Relaxed structures: TaSiAs

In TaSiAs, every Ta atom was replaced by Nb, Mo or W. Each began in the structure of TaSiAs, and the atoms and the lattice relaxed within its symmetry.

TaSiAs (P4/nmm), relaxed in BLYP (VASP):
{"group": "P4/nmm", "origin": 2, "cell": {"a": 3.588, "c": 8.047}, "sites": [["As", "2c", 0.25, 0.25, 0.3848], ["Si", "2a", 0.25, 0.75, 0], ["Ta", "2c", 0.25, 0.25, 0.7474]]}

NbSiAs (P4/nmm), relaxed in BLYP (VASP):
{"group": "P4/nmm", "origin": 2, "cell": {"a": 3.582, "c": 8.089}, "sites": [["As", "2c", 0.25, 0.25, 0.384], ["Nb", "2c", 0.25, 0.25, 0.7477], ["Si", "2a", 0.25, 0.75, 0]]}

MoSiAs (P4/nmm), relaxed in BLYP (VASP):
{"group": "P4/nmm", "origin": 2, "cell": {"a": 3.542, "c": 7.921}, "sites": [["As", "2c", 0.25, 0.25, 0.3823], ["Mo", "2c", 0.25, 0.25, 0.7594], ["Si", "2a", 0.25, 0.75, 0]]}

WSiAs (P4/nmm), unstable to distortion according to a learned potential, relaxed in PBE (our DFT code):
{"group": "P4/nmm", "origin": 2, "cell": {"a": 3.49, "c": 7.724}, "sites": [["As", "2c", 0.25, 0.25, 0.3856], ["Si", "2a", 0.25, 0.75, 0], ["W", "2c", 0.25, 0.25, 0.7559]]}

WSiAs (P4/nmm), unstable to distortion according to a learned potential, relaxed in BLYP (VASP):
{"group": "P4/nmm", "origin": 2, "cell": {"a": 3.567, "c": 7.86}, "sites": [["As", "2c", 0.25, 0.25, 0.3813], ["Si", "2a", 0.25, 0.75, 0], ["W", "2c", 0.25, 0.25, 0.7596]]}

WSiAs (P4/nmm), held on the lattice of TaSiAs, relaxed in PBE (our DFT code):
{"group": "P4/nmm", "origin": 2, "cell": {"a": 3.513, "c": 7.928}, "sites": [["As", "2c", 0.25, 0.25, 0.3819], ["Si", "2a", 0.25, 0.75, 0], ["W", "2c", 0.25, 0.25, 0.76]]}

WSiAs (P4/nmm), held on the lattice of TaSiAs, relaxed in BLYP (VASP):
{"group": "P4/nmm", "origin": 2, "cell": {"a": 3.588, "c": 8.046}, "sites": [["As", "2c", 0.25, 0.25, 0.3764], ["Si", "2a", 0.25, 0.75, 0], ["W", "2c", 0.25, 0.25, 0.7641]]}

WSiAs (P4/nmm), held on the lattice of TaSiAs, relaxed in r2SCAN (our DFT code):
{"group": "P4/nmm", "origin": 2, "cell": {"a": 3.501, "c": 7.876}, "sites": [["As", "2c", 0.25, 0.25, 0.3803], ["Si", "2a", 0.25, 0.75, 0], ["W", "2c", 0.25, 0.25, 0.7603]]}
